Relaxed structures from a DFT study of C on O's site in BaTiO3 (P4mm)

They can include metastable forms and reference structures, such as a clean host or a free molecule. Learned potentials proposed many of the starting structures, and made any amorphous part.

A periodic cell (Ba12CO35Ti12, charge -2), relaxed in r2SCAN:
60
Lattice="-3.972 -7.944 -4.1134 3.972 -7.944 4.1134 -7.944 3.972 4.1134" pbc="T T T"
Ti -5.944 -5.965 -2.154
O -3.932 -9.936 -2.052
O -1.978 -11.917 -2.01
O -1.977 -7.985 -1.979
O -5.954 -7.915 -2.04
O -7.935 -5.961 -2.002
O -4.009 -5.954 -1.975
O -1.982 -3.948 -1.979
Ba -0.033 -11.884 -0.01
Ba -3.991 -7.955 -0.009
Ba -7.922 -4.002 -0.019
Ba -3.967 -3.969 0
Ba -0.022 -3.965 -0.011
O -1.994 -1.99 0.044
Ba -0.046 -0.035 -0.013
O -1.985 -13.879 0.102
O -1.981 -9.919 0.098
O -9.909 -5.96 0.097
O -5.946 -5.951 0.112
O -5.97 -1.989 0.106
O -1.985 -5.978 0.151
Ti -9.942 -1.996 1.92
Ti 1.959 -9.954 2.04
O -3.93 -9.927 2.045
Ti -2.029 -9.928 1.965
Ti -5.964 -5.978 1.975
Ti -1.988 -5.963 1.975
Ti -9.961 -5.94 1.965
Ti -5.998 -1.986 1.973
O -1.976 -11.901 2.112
O 0.011 -9.925 2.105
O -1.973 -7.953 2.127
O -5.948 -7.906 2.062
O 1.989 -7.919 2.106
O -7.917 -5.954 2.106
O -3.961 -5.953 2.127
O 0.003 -5.953 2.114
O -5.945 -3.962 2.122
O -1.978 -3.988 2.086
O -7.913 -1.991 2.128
O -3.97 -1.988 2.071
Ti -2.038 -2.002 2.087
O -5.943 -0.013 2.116
Ti -5.978 -9.935 2.225
O -1.976 -1.977 3.971
C -5.962 -9.934 4.135
Ba 0.009 -7.954 4.104
Ba -3.954 -7.908 4.108
Ba -7.948 -3.975 4.107
Ba -3.969 -3.964 4.116
Ba -0.016 -3.958 4.104
Ba -3.96 -0.013 4.1
O -5.955 -5.955 4.246
O -1.961 -5.965 4.216
O -5.967 -1.98 4.205
Ti -1.979 -5.942 6.082
Ti -5.954 -1.983 6.072
O -3.942 -5.963 6.215
O -1.977 -4.01 6.16
O -4.003 -1.98 6.156

A periodic cell (Ba12CO35Ti12), relaxed in r2SCAN:
60
Lattice="-3.972 -7.944 -4.1134 3.972 -7.944 4.1134 -7.944 3.972 4.1134" pbc="T T T"
Ti -5.904 -5.966 -2.165
O -3.954 -5.93 -2.101
O -3.969 -9.939 -2.036
O -1.983 -8.013 -1.996
O -5.945 -7.912 -2.025
O -7.943 -5.953 -2.017
O -1.975 -3.899 -1.99
Ba -3.944 -7.921 -0.066
O -5.895 -9.918 0.034
Ba -3.928 -4.006 -0.018
O -1.993 -13.879 0.113
O -9.927 -5.962 0.081
O -5.913 -5.968 0.089
O -1.961 -5.977 0.138
Ba -7.875 -4.123 0.061
O -5.919 -1.987 0.064
O -1.988 -1.971 0.106
O -2.085 -9.937 0.218
Ti -9.855 -1.984 1.841
Ti -6.17 -9.935 1.916
Ti -9.955 -5.945 1.94
Ti -5.962 -1.991 1.942
O -5.997 -7.917 2.007
Ti -5.95 -6.018 1.955
Ti -1.991 -5.966 1.961
Ti -1.986 -2 1.974
O -2.042 -11.871 2.135
Ti -1.782 -9.934 2.059
O 0.012 -9.92 2.09
O -2.057 -7.993 2.133
O 1.966 -7.925 2.1
O -7.945 -5.981 2.121
O -3.969 -5.957 2.096
O -0.025 -5.98 2.112
O -5.946 -3.955 2.085
O -1.986 -3.977 2.09
O 1.961 -3.987 2.095
O -7.906 -1.986 2.089
O -3.952 -1.981 2.103
O -5.949 -0.005 2.085
O -4.636 -9.933 3.046
C -5.691 -9.926 4.009
Ba -3.999 -3.976 4.04
Ba -4 0.008 4.047
Ba -7.945 -7.926 4.06
Ba 0.031 -7.928 4.116
Ba -7.941 -3.986 4.057
Ba 0.013 -3.979 4.067
Ba -7.942 -0.002 4.076
Ba -3.9 -7.797 4.166
O -5.944 -5.947 4.211
O -1.949 -5.944 4.209
O -5.99 -1.988 4.19
Ti -6.02 -1.994 6.042
Ti -5.86 -5.975 6.087
Ti -1.92 -5.909 6.063
O -2.032 -3.998 6.113
O -3.973 -5.933 6.228
O -4.066 -1.983 6.17
Ba -3.972 -3.98 8.19

A periodic cell (Ba12CO35Ti12, atomic moments summing to 1.1 μB), relaxed in r2SCAN:
60
Lattice="-3.972 -7.944 -4.1134 3.972 -7.944 4.1134 -7.944 3.972 4.1134" pbc="T T T"
Ti -5.999 -5.974 -2.154
O -1.961 -11.905 -2.007
O -3.926 -9.925 -2.024
O -5.939 -7.925 -2.015
O -1.964 -7.935 -1.987
O -7.909 -5.954 -2.015
O -3.937 -5.955 -1.993
Ti -2.033 -5.972 -1.989
O -1.968 -3.97 -1.982
Ba -0.033 -11.894 -0.02
O -5.946 -9.927 -0.006
Ba -4 -7.961 -0.012
Ba -7.934 -3.997 -0.024
Ba -3.994 -3.958 -0.002
Ba -0.008 -3.958 -0.006
O -1.965 -13.894 0.107
O -1.97 -9.923 0.108
O -1.968 -5.961 0.128
O -9.915 -5.942 0.103
O -5.947 -5.949 0.108
O -5.968 -1.983 0.112
O -1.978 -1.989 0.111
Ti -6.017 -9.939 1.952
Ti -2.038 -9.943 1.966
Ti -9.978 -5.963 1.959
Ti -6.003 -5.97 1.962
Ti -2.028 -5.971 1.997
Ti -6.013 -1.99 1.966
Ti -2.044 -2.004 2.009
O -5.939 -11.919 2.07
O -1.962 -11.906 2.111
O -7.918 -9.927 2.064
O -3.934 -9.925 2.069
O 0.033 -9.928 2.11
O -5.941 -7.931 2.075
O -1.962 -7.937 2.119
O 2.006 -7.936 2.112
O -7.906 -5.95 2.103
O -3.935 -5.957 2.109
O 0.034 -5.954 2.113
O -5.939 -3.964 2.115
O -1.968 -3.977 2.105
O -7.917 -1.983 2.121
O -3.952 -1.983 2.095
O -5.939 0.006 2.109
C -5.949 -9.929 4.141
Ba -0.007 -7.954 4.095
Ba 3.931 -7.974 4.096
Ba -3.967 -7.923 4.097
Ba -7.941 -3.987 4.108
Ba -3.996 -3.973 4.091
Ba -0.011 -3.969 4.085
Ba -3.99 -0.001 4.083
O -5.95 -5.968 4.235
O -1.977 -5.96 4.211
O -5.96 -1.981 4.222
Ti -6.007 -5.974 6.096
Ti -2.027 -5.958 6.074
Ti -6.005 -1.994 6.073
O -3.933 -5.958 6.216

A periodic cell (Ba12CO35Ti12, charge +2), relaxed in r2SCAN:
60
Lattice="-3.972 -7.944 -4.1134 3.972 -7.944 4.1134 -7.944 3.972 4.1134" pbc="T T T"
Ti -5.91 -5.968 -2.173
O -3.951 -9.921 -2.047
O -5.942 -7.925 -2.042
O -7.933 -5.945 -2.012
O -3.957 -5.929 -2.039
Ti -1.952 -5.948 -1.966
Ba -3.959 -7.95 -0.051
Ba -0.045 -11.895 -0.046
O -5.907 -9.932 0.011
Ba -3.946 -3.976 0.007
O -5.943 -1.979 0.05
O -1.974 -13.88 0.112
O -5.905 -6.001 0.121
O -1.951 -5.975 0.075
O -9.916 -5.945 0.08
Ba -7.806 -4.153 0.081
O -1.975 -1.989 0.077
O -2.06 -9.922 0.195
Ti -6.208 -9.94 1.862
Ti -9.952 -5.984 1.92
Ti -5.971 -1.985 1.932
Ti -1.991 -1.986 1.946
Ti -1.752 -9.93 2.036
Ti -5.927 -6.027 1.974
Ti -1.98 -5.95 1.975
O -9.925 -3.935 2.042
O -9.914 -0.03 2.041
O -5.959 -11.89 2.056
O -2.05 -11.86 2.133
O 0.038 -9.944 2.078
O -5.954 -7.981 2.064
O -2.045 -7.985 2.127
O 1.969 -7.954 2.068
O -7.94 -5.986 2.117
O -3.944 -5.971 2.092
O -0.019 -5.985 2.09
O -5.936 -3.972 2.085
O -1.971 -3.997 2.067
O 1.959 -3.968 2.067
O -7.92 -1.985 2.069
O -3.952 -1.985 2.079
O -5.939 0.02 2.085
O -4.818 -9.937 3.307
C -5.864 -9.928 4.03
Ba -3.979 -3.969 4.009
Ba -3.983 0.004 4.022
Ba 3.933 -7.958 4.088
Ba 0.038 -7.93 4.113
Ba -7.935 -4.001 4.053
Ba 0.026 -3.971 4.059
Ba -7.938 0.025 4.07
Ba -3.825 -7.77 4.188
O -5.929 -5.967 4.199
O -1.93 -5.912 4.206
O -6.008 -1.987 4.162
Ti -6.029 -1.994 5.999
Ti -5.853 -5.929 6.054
Ti -1.888 -5.902 6.072
O -4.086 -1.987 6.102
O -3.971 -5.928 6.208

A periodic cell (Ba12CO35Ti12, charge +2, atomic moments summing to 1.3 μB), relaxed in r2SCAN:
60
Lattice="-3.972 -7.944 -4.1134 3.972 -7.944 4.1134 -7.944 3.972 4.1134" pbc="T T T"
Ti -6.195 -5.967 -2.151
O -1.992 -11.851 -2.018
O -3.961 -9.901 -2.003
O -5.866 -7.845 -1.986
O -7.983 -5.95 -2.013
O -1.947 -7.917 -1.914
O -1.956 -3.988 -1.911
Ti -1.749 -5.998 -1.739
Ba -0.124 -11.782 -0.102
Ba -3.994 -7.992 0.044
O -5.903 -5.927 0.044
Ba -7.956 -3.964 0.002
O -2.009 -13.879 0.121
O -5.977 -9.92 0.065
Ba 0.04 -7.998 0.061
O -2.031 -5.962 0.082
O -9.951 -5.915 0.094
Ba 0.028 -3.954 0.071
Ba -3.973 -3.942 0.053
O -5.96 -1.98 0.13
O -2.016 -9.911 0.171
O -2.011 -1.998 0.157
O 0.803 -13.889 0.985
Ti -5.985 -5.97 1.919
Ti -9.98 -5.934 1.944
Ti -2.047 -9.97 2.012
Ti 1.906 -10.026 1.977
Ti -6.036 -9.949 1.951
O -7.912 -5.917 2.048
Ti -5.896 -1.986 1.982
Ti -1.995 -2.031 2.022
O -1.903 -11.954 2.138
O -3.966 -9.955 2.141
O -7.941 -9.919 2.102
O 0.017 -9.944 2.128
O -5.951 -7.906 2.055
O -1.979 -7.931 2.136
O 1.974 -7.929 2.105
O -3.942 -5.953 2.105
O -0.015 -5.946 2.107
O -5.933 -3.944 2.117
O -1.98 -3.949 2.128
O -3.965 -1.947 2.118
O -5.959 0.02 2.114
Ti -2.024 -6.009 2.159
O -7.888 -1.983 2.169
Ba 3.834 -8.072 4.037
Ba -4.002 -7.958 4.102
Ba -0.005 -7.97 4.097
Ba -4.014 -3.981 4.096
Ba -0.024 -3.956 4.092
Ba -3.997 -0.006 4.107
C -6.183 -9.93 4.216
O -5.971 -5.996 4.247
O -2.004 -5.975 4.163
O -5.957 -1.974 4.253
Ti -2.103 -5.959 6.09
Ti -5.998 -2.024 6.099
O -3.967 -5.984 6.194
O -2.005 -4.001 6.162

A periodic cell (Ba12CO35Ti12, charge +4), relaxed in r2SCAN:
60
Lattice="-3.972 -7.944 -4.1134 3.972 -7.944 4.1134 -7.944 3.972 4.1134" pbc="T T T"
O -3.737 -5.93 -2.576
Ti -6.14 -5.962 -2.282
O -3.963 -9.92 -2.055
O -5.929 -7.837 -2.087
O -1.909 -7.909 -1.974
O -1.939 -3.979 -1.975
Ti -1.678 -6.05 -1.716
Ba -0.179 -11.648 -0.107
Ba -4.003 -7.946 -0.104
Ba -7.958 -4 -0.054
Ba -3.997 -3.997 -0.066
Ba -0.177 -0.245 -0.078
O -9.949 -5.914 0.045
O -5.941 -5.94 0.018
O -2.064 -9.859 0.139
O -2.054 -5.967 0.123
O -5.99 -1.996 0.084
O -2.049 -2.045 0.086
Ti -5.789 -9.96 1.803
Ti -9.981 -5.961 1.881
Ti -6.032 -6.018 1.862
Ti -5.877 -2.066 1.92
Ti -2.039 -2.084 1.94
Ti -1.954 -9.94 1.967
O -6.041 -7.965 2.011
O -0.068 -5.954 2.044
Ti 1.721 -5.988 2.007
O -7.936 -5.909 2.016
O -1.962 -11.912 2.056
O -4.016 -9.934 2.112
O -0.024 -9.922 2.08
O -9.894 -7.906 2.065
O -2.03 -7.928 2.122
O 2.019 -7.878 2.097
O -4.01 -5.987 2.086
Ti -2.146 -6.033 2.086
O -5.946 -3.95 2.066
O -2.021 -3.957 2.093
O -3.975 -1.962 2.064
O -5.965 0.062 2.054
O -7.849 -1.976 2.16
O -6.881 -9.898 3.556
Ba -0.039 -3.96 4.021
Ba -4.012 0.036 4.001
Ba -4.039 -7.981 4.099
Ba -0.043 -7.995 4.068
O -2.038 -5.966 4.132
O 1.947 -5.913 4.073
Ba -7.869 -4.042 4.14
Ba -4.054 -4.012 4.062
O -2.057 -1.962 4.117
Ba -7.904 0.02 4.129
O -5.984 -6 4.222
O -5.866 -1.961 4.292
C -6.692 -9.91 4.816
Ti -2.085 -6.016 6.018
Ti -5.978 -6.078 6.057
O -0.022 -5.906 6.117
O -2.079 -3.886 6.129
O -3.986 -5.98 6.154

A periodic cell (Ba12CO35Ti12, charge -1, atomic moments summing to 0.6 μB), relaxed in r2SCAN:
60
Lattice="-3.972 -7.944 -4.1134 3.972 -7.944 4.1134 -7.944 3.972 4.1134" pbc="T T T"
Ti -5.953 -5.963 -2.149
O -1.98 -11.903 -2.007
O -3.927 -9.919 -2.044
O -5.961 -7.925 -2.034
O -1.973 -7.934 -2.021
O -4.008 -5.954 -1.955
O -7.929 -5.946 -1.993
O -1.974 -3.992 -2.019
Ba -0.031 -11.891 -0.008
Ba -4 -7.953 -0.012
Ba -7.915 -3.991 -0.007
Ba -3.978 -3.958 0
Ba -0.024 -3.956 0
O -1.989 -2.003 0.045
Ba -0.056 -0.038 -0.003
O -1.976 -13.883 0.11
O -1.972 -9.906 0.092
O -5.949 -5.966 0.147
O -1.983 -5.976 0.149
O -9.906 -5.949 0.1
O -5.975 -1.985 0.125
O -3.928 -9.926 2.022
Ti -2.032 -9.931 1.956
Ti 1.948 -9.941 2.034
Ti -9.964 -5.966 1.959
Ti -1.99 -5.966 1.984
Ti -5.973 -5.949 2.003
Ti -9.954 -1.997 2.005
Ti -6.005 -1.98 1.993
O -5.948 -11.905 2.104
O -1.977 -11.896 2.114
Ti -5.986 -9.931 2.128
O 0.021 -9.933 2.104
O -5.947 -7.957 2.111
O -1.964 -7.95 2.134
O 1.988 -7.927 2.104
O -7.917 -5.954 2.118
O -3.953 -5.968 2.133
O 0.007 -5.955 2.112
O -5.932 -3.977 2.132
O -1.979 -3.984 2.094
O -3.962 -1.988 2.083
Ti -2.041 -2 2.1
O -5.933 0.004 2.125
O -7.901 -1.989 2.15
O -1.976 -1.985 4.016
C -5.96 -9.936 4.126
Ba 0.007 -7.96 4.106
Ba -3.956 -7.918 4.117
Ba -7.94 -3.984 4.108
Ba -3.976 -3.978 4.121
Ba -0.016 -3.965 4.095
Ba -3.964 -0.004 4.111
O -5.949 -5.965 4.246
O -1.963 -5.946 4.246
O -5.969 -1.979 4.203
Ti -1.993 -5.962 6.103
Ti -5.957 -1.993 6.061
O -4.006 -1.982 6.134
O -3.937 -5.958 6.225

A periodic cell (Ba12CO35Ti12, charge +1, atomic moments summing to 0.6 μB), relaxed in r2SCAN:
60
Lattice="-3.972 -7.944 -4.1134 3.972 -7.944 4.1134 -7.944 3.972 4.1134" pbc="T T T"
Ti -5.909 -5.971 -2.166
O -3.95 -5.927 -2.074
O -3.962 -9.925 -2.041
O -1.983 -7.954 -2.014
O -5.946 -7.911 -2.033
O -7.94 -5.946 -2.015
O -1.971 -3.95 -2.009
Ba -3.953 -7.934 -0.063
O -5.9 -9.924 0.022
Ba -3.94 -3.996 -0.008
O -1.985 -13.878 0.114
O -5.913 -5.979 0.101
O -1.952 -5.975 0.104
O -9.92 -5.945 0.088
Ba -7.845 -4.135 0.078
O -5.928 -1.98 0.06
O -1.984 -1.977 0.094
O -2.074 -9.93 0.208
Ti -6.191 -9.944 1.886
Ti -9.951 -5.963 1.933
Ti -5.956 -1.992 1.939
Ti -1.764 -9.936 2.047
O -5.986 -7.941 2.026
Ti -5.939 -6.027 1.96
Ti -1.985 -5.968 1.953
Ti -9.87 -1.981 1.994
Ti -1.985 -2.002 1.959
O -2.05 -11.861 2.137
O 0.027 -9.933 2.083
O -2.054 -7.986 2.129
O 1.968 -7.94 2.087
O -7.946 -5.979 2.122
O -3.959 -5.963 2.09
O -0.024 -5.982 2.099
O -5.944 -3.96 2.087
O -1.981 -3.981 2.076
O 1.96 -3.974 2.084
O -7.919 -1.984 2.084
O -3.956 -1.981 2.093
O -5.946 0.008 2.087
O -4.72 -9.933 3.152
C -5.765 -9.924 4.015
Ba -3.991 -3.978 4.024
Ba -3.994 0.008 4.038
Ba -7.959 -7.936 4.059
Ba 0.034 -7.928 4.111
Ba -7.932 -3.997 4.055
Ba 0.019 -3.98 4.056
Ba -7.933 0.013 4.076
Ba -3.866 -7.787 4.18
O -5.935 -5.965 4.21
O -1.943 -5.932 4.21
O -5.999 -1.988 4.177
Ti -6.024 -1.998 6.022
Ti -5.853 -5.957 6.071
Ti -1.905 -5.909 6.065
O -2.021 -3.975 6.132
O -4.077 -1.984 6.136
O -3.973 -5.934 6.222
Ba -3.985 -3.976 8.193

A periodic cell (Ba12CO35Ti12, charge +3, atomic moments summing to 0.8 μB), relaxed in r2SCAN:
60
Lattice="-3.972 -7.944 -4.1134 3.972 -7.944 4.1134 -7.944 3.972 4.1134" pbc="T T T"
C -3.153 -5.914 -3.01
Ti -6.151 -5.989 -2.199
O -1.98 -11.823 -2.052
O -3.943 -9.866 -2.053
O -3.964 -5.932 -2.089
O -5.923 -7.878 -2.041
Ti -1.611 -5.993 -1.668
O -5.941 -9.913 0.006
Ba -3.953 -7.962 0.005
Ba -7.923 -3.982 -0.028
Ba -3.947 -3.972 0.011
O -1.972 -13.878 0.084
O -2.007 -9.887 0.145
O -5.925 -5.956 0.071
O -1.922 -5.963 0.139
O -9.916 -5.911 0.056
O -5.913 -1.991 0.098
O -1.967 -2.015 0.072
Ti -5.997 -9.94 1.789
Ti -5.934 -5.957 1.918
Ti -9.929 -5.944 1.901
Ti -5.82 -2.008 1.94
Ti -1.939 -2.031 1.931
Ti -2.034 -9.992 1.986
O -3.995 -13.868 2.061
O -5.954 -11.854 2.116
O -1.953 -11.91 2.103
O 0.051 -9.971 2.083
O -7.908 -9.91 2.096
O -3.984 -9.927 2.148
O -5.941 -7.979 2.12
O -1.952 -7.913 2.134
O -3.936 -5.969 2.08
Ti -1.964 -6.024 2.135
O -7.918 -5.906 2.052
O 0.029 -5.947 2.114
O -5.901 -3.973 2.091
O -9.866 -3.874 2.101
O -1.951 -3.931 2.094
O -7.812 -1.983 2.074
O -3.933 -1.968 2.082
O -9.868 -0.075 2.104
O -5.918 0.034 2.082
Ba -8.044 -7.782 3.919
Ba -3.97 -7.954 4.081
Ba 0.023 -7.98 4.058
Ba -3.986 -4 4.068
Ba 0.013 -3.963 4.051
Ba -3.976 0.011 4.07
O -5.938 -6.001 4.215
O -1.984 -5.948 4.162
Ba -7.855 -4.052 4.17
O -5.93 -1.979 4.224
Ba -7.851 0.026 4.169
Ti -6.007 -6.062 6.055
Ti -2.049 -5.994 6.07
Ti -5.953 -2.045 6.062
O -3.935 -5.988 6.175
O -5.942 -3.968 6.183
Ba -4.053 -4.104 8.058

A periodic cell (Ba12CO35Ti12, charge -2), relaxed in r2SCAN:
60
Lattice="-3.972 -7.944 -4.1134 3.972 -7.944 4.1134 -7.944 3.972 4.1134" pbc="T T T"
Ti -5.947 -5.955 -2.146
O -5.953 -7.94 -1.985
C -1.979 -7.944 -2.018
O -7.933 -5.958 -2.007
O -4.014 -5.902 -2.014
O -1.979 -3.863 -1.983
Ba -3.982 -7.947 -0.01
Ba -7.943 -3.973 -0.043
Ba -3.969 -3.967 -0.02
O -1.992 -13.914 0.117
O -1.985 -9.97 0.121
O -5.954 -9.931 0.122
O -5.948 -5.956 0.104
O -1.99 -5.912 0.127
O -5.943 -1.985 0.102
O -1.997 -1.975 0.123
Ti -5.962 -9.928 2.005
Ti -1.997 -9.939 1.959
Ti -5.982 -5.964 1.962
Ti -2.003 -5.959 1.969
Ti -9.94 -5.866 1.969
Ti -9.937 -2.083 1.974
Ti -5.975 -1.985 1.963
Ti -1.983 -1.988 1.976
O -5.942 -11.913 2.108
O -1.985 -11.908 2.115
O -7.93 -9.946 2.09
O -3.958 -9.929 2.103
O -0.012 -9.911 2.096
O -5.942 -7.944 2.105
O -1.992 -7.944 2.109
O 1.984 -7.939 2.12
O -7.894 -6.019 2.091
O -3.964 -5.957 2.113
O -0.015 -5.971 2.101
O 1.989 -4.073 2.131
O -5.956 -3.972 2.103
O -2.003 -3.978 2.129
O -3.969 -1.988 2.115
O -0.047 -2.047 2.101
O -7.892 -1.927 2.092
O -5.935 0.003 2.095
O -5.958 -9.88 4.145
Ba -7.954 -7.956 4.088
Ba -3.969 -7.943 4.089
Ba -0.002 -7.941 4.096
Ba -7.949 -3.968 4.095
Ba -3.968 -3.971 4.091
Ba -0.003 -3.979 4.097
Ba -7.954 0.007 4.089
Ba -3.974 -0.004 4.089
O -5.962 1.937 4.144
O -1.977 -5.956 4.231
O -5.959 -5.947 4.198
O -5.959 -1.992 4.2
Ti -5.969 -5.971 6.068
Ti -1.984 -5.963 6.118
Ti -5.969 -1.972 6.068
O -3.957 -5.942 6.201
Ba -3.985 -3.973 8.19

A periodic cell (Ba12CO35Ti12), relaxed in r2SCAN:
60
Lattice="-3.972 -7.944 -4.1134 3.972 -7.944 4.1134 -7.944 3.972 4.1134" pbc="T T T"
Ti -2.045 -9.738 -2.112
Ti -6.146 -5.992 -2.102
O -5.987 -7.928 -1.957
C -2.305 -7.781 -2.019
O -3.375 -6.8 -2
O -7.938 -5.922 -2.021
O -2.065 -3.939 -1.99
Ba -7.948 -3.956 -0.04
Ba -3.937 -3.97 0.005
O -1.983 -9.965 0.124
O -5.968 -9.918 0.134
O -5.929 -5.944 0.061
O -5.915 -1.995 0.093
O -2.002 -1.97 0.137
O -1.931 -13.926 0.172
Ba -4.023 -7.999 0.154
O -1.935 -5.888 0.175
Ti -5.881 -1.983 1.944
Ti -9.697 -1.84 1.859
Ti -6.012 -9.966 1.996
Ti -1.992 -9.937 1.968
Ti -5.971 -5.938 1.955
Ti -1.971 -5.92 1.987
Ti -1.965 -1.962 1.986
O -1.842 -12.004 2.128
O -5.97 -11.879 2.11
O -3.918 -9.978 2.11
O -7.936 -9.927 2.109
O 0.006 -9.915 2.091
O -1.982 -7.953 2.112
O 1.97 -7.974 2.088
O -5.993 -7.88 2.095
O 0.005 -5.969 2.144
O -3.991 -5.935 2.102
O -7.988 -5.85 2.07
O -5.943 -3.953 2.093
O -1.991 -3.962 2.146
O 1.957 -4.035 2.108
O -3.968 -1.982 2.122
O -0.05 -2.009 2.112
O -7.844 -1.94 2.087
O -5.922 0.007 2.081
Ba -7.98 -7.908 4.034
Ba -3.926 -7.884 4.033
O -5.879 -9.809 4.12
Ba -0.017 -7.936 4.072
Ba -3.978 -3.964 4.086
Ba -0.021 -3.966 4.094
Ba -7.96 -3.921 4.092
Ba -7.925 0.045 4.13
Ba -4.019 0.019 4.142
O -5.978 1.976 4.087
O -5.986 -5.944 4.185
O -1.982 -5.937 4.246
O -5.958 -1.981 4.223
Ti -6.031 -5.909 6.029
Ti -2.09 -5.991 6.148
Ti -5.988 -1.923 6.07
O -3.991 -5.993 6.175
Ba -4.023 -4.005 8.106

A periodic cell (Ba12CO35Ti12, atomic moments summing to 1.2 μB), relaxed in r2SCAN:
60
Lattice="-3.972 -7.944 -4.1134 3.972 -7.944 4.1134 -7.944 3.972 4.1134" pbc="T T T"
Ti -5.981 -5.965 -2.151
O -1.972 -11.988 -1.963
O -3.963 -9.958 -2.016
O -5.932 -7.945 -1.988
C -1.968 -7.943 -1.98
O -7.918 -5.959 -2.009
O -3.955 -5.933 -2.016
O -1.966 -3.898 -1.965
Ba -4.002 -7.946 0.007
Ba -7.938 -3.973 -0.048
Ba -3.99 -3.959 -0.019
O -1.983 -13.919 0.118
O -5.953 -9.936 0.116
O -1.987 -9.948 0.109
O -9.926 -5.982 0.103
O -5.954 -5.956 0.112
O -1.986 -5.936 0.105
O -5.955 -1.979 0.11
O -1.984 -1.968 0.115
Ti -9.951 -6.057 1.949
Ti -2.001 -5.958 1.95
Ti -9.959 -1.886 1.948
Ti -5.981 -9.943 1.965
Ti -2.011 -9.933 1.954
Ti -5.983 -5.963 1.961
Ti -5.989 -1.993 1.96
Ti -2.001 -1.987 1.958
O -5.935 -11.912 2.122
O -1.976 -11.911 2.109
O -7.928 -9.946 2.101
O -3.955 -9.927 2.102
O 0.01 -9.912 2.096
O -5.945 -7.944 2.109
O -1.987 -7.939 2.099
O 1.997 -7.943 2.121
O -7.931 -5.984 2.098
O -3.966 -5.957 2.099
O 0.002 -5.973 2.096
O -5.963 -3.966 2.104
O -1.981 -3.972 2.108
O -7.925 -1.956 2.096
O -3.958 -1.984 2.101
O -5.942 0.01 2.111
Ba -7.956 -7.941 4.083
Ba -3.97 -7.929 4.074
Ba -0.015 -7.943 4.092
Ba -7.929 -3.972 4.112
Ba -3.976 -3.974 4.077
Ba -0.018 -3.988 4.094
Ba -7.955 -0.001 4.083
Ba -3.97 -0.016 4.078
O -5.953 -9.904 4.214
O -1.982 -5.953 4.229
O -5.955 -5.946 4.216
O -5.956 -1.993 4.219
Ti -2.018 -5.968 6.079
Ti -5.987 -5.938 6.068
Ti -5.974 -2.006 6.069
O -3.949 -5.942 6.212
Ba -3.986 -3.973 8.185

A periodic cell (Ba12CO35Ti12, charge +2), relaxed in r2SCAN:
60
Lattice="-3.972 -7.944 -4.1134 3.972 -7.944 4.1134 -7.944 3.972 4.1134" pbc="T T T"
Ti -5.98 -5.995 -2.206
O -3.875 -9.846 -2.054
O -7.878 -5.954 -2.065
O -5.902 -7.913 -2.038
O -3.926 -5.885 -1.96
Ti -2.076 -5.743 -1.72
Ba -7.784 -4.052 -0.171
O -5.937 -9.899 0.004
Ba -3.998 -7.917 0.034
Ba -0.005 -7.91 0.026
O -9.902 -5.952 0.043
Ba -4.054 -3.895 0.044
O -1.946 -13.9 0.074
O -1.986 -9.886 0.094
O -5.933 -5.983 0.149
O -5.986 -1.957 0.121
O -1.995 -1.994 0.075
O -1.998 -5.859 0.157
O -9.91 -3.098 0.914
Ti -5.983 -9.949 1.789
Ti -2.023 -9.922 1.931
Ti -9.956 -6.049 1.889
Ti -2.054 -1.984 1.934
Ti -6.027 -5.953 1.996
C -9.883 -3.828 1.965
Ti -6.056 -1.969 1.974
O -5.914 -11.879 2.076
O -1.942 -11.874 2.059
O -7.859 -9.939 2.127
O -3.986 -9.912 2.122
O 0.013 -9.903 2.085
O -9.877 -7.97 2.093
O -1.978 -7.904 2.1
O 1.98 -7.934 2.059
O -7.931 -5.918 2.094
O -3.934 -5.932 2.131
Ti -2.049 -5.94 2.104
O 0.046 -5.937 2.096
O -5.962 -3.946 2.103
O -1.942 -3.927 2.124
O -3.927 -1.952 2.084
O -5.941 0.044 2.088
O -5.946 -7.982 2.166
O -7.938 -1.919 2.153
Ba -3.979 0.012 4.042
Ba -7.977 -7.924 4.077
Ba -3.977 -7.931 4.098
Ba -0.039 -7.939 4.086
Ba -4.013 -3.955 4.066
Ba 0.021 -3.972 4.066
Ba -7.927 0.055 4.116
O -5.977 -5.937 4.187
O -1.978 -5.938 4.169
O -5.938 -1.962 4.207
Ti -6.04 -5.905 6.031
Ti -2.04 -5.953 6.071
Ti -6.009 -1.977 6.051
O -5.925 -7.87 6.159
O -3.931 -5.933 6.162
Ba -4.116 -4.036 8.067

A periodic cell (Ba12CO35Ti12, charge +2, atomic moments summing to 1.3 μB), relaxed in r2SCAN:
60
Lattice="-3.972 -7.944 -4.1134 3.972 -7.944 4.1134 -7.944 3.972 4.1134" pbc="T T T"
Ti -5.973 -6.001 -2.198
O -7.874 -5.947 -2.052
O -3.934 -9.94 -2.031
O -5.898 -7.913 -2.042
O -3.931 -5.853 -1.936
Ti -2.062 -5.683 -1.73
Ba -7.776 -4.038 -0.141
Ba -0.033 -11.918 -0.018
O -5.949 -9.909 0.011
Ba -4.003 -7.925 -0.005
Ba -0.015 -7.912 -0.01
O -1.948 -13.893 0.078
O -1.983 -9.873 0.057
O -9.906 -5.941 0.081
O -1.991 -5.894 0.099
Ba -4.061 -3.895 0.059
O -2.003 -2.001 0.074
O -5.981 -1.948 0.128
O -5.933 -5.992 0.155
O -9.893 -2.946 0.818
Ti -5.988 -9.955 1.793
C -9.893 -3.842 1.773
Ti -2.037 -9.922 1.92
Ti -9.963 -6.022 1.945
Ti -2.032 -2.005 1.935
Ti -6.026 -5.981 2.001
Ti -6.044 -1.97 1.984
O -5.913 -11.89 2.081
O -1.943 -11.85 2.055
O -7.863 -9.94 2.127
O -3.97 -9.914 2.108
O 0.016 -9.899 2.076
O -9.887 -7.947 2.082
O -1.973 -7.899 2.094
O 1.98 -7.936 2.06
O -7.908 -5.985 2.112
O -3.93 -5.95 2.127
Ti -2.059 -5.952 2.123
O 0.048 -5.937 2.092
O -1.97 -3.961 2.107
O -5.968 -3.947 2.111
O -3.932 -1.957 2.095
O -5.932 0.055 2.103
O -5.934 -8.002 2.18
O -7.925 -1.886 2.187
Ba 3.835 -7.995 4.002
Ba -3.971 0.015 4.037
Ba -3.979 -7.956 4.111
Ba -0.033 -7.944 4.103
Ba -4.006 -3.955 4.062
Ba 0.015 -3.98 4.077
Ba -7.924 0.063 4.131
O -5.967 -5.941 4.199
O -1.982 -5.949 4.156
O -5.93 -1.963 4.223
Ti -6.048 -5.875 6.045
Ti -2.039 -5.952 6.084
Ti -6.012 -1.968 6.065
O -5.939 -7.877 6.158
O -3.928 -5.933 6.172
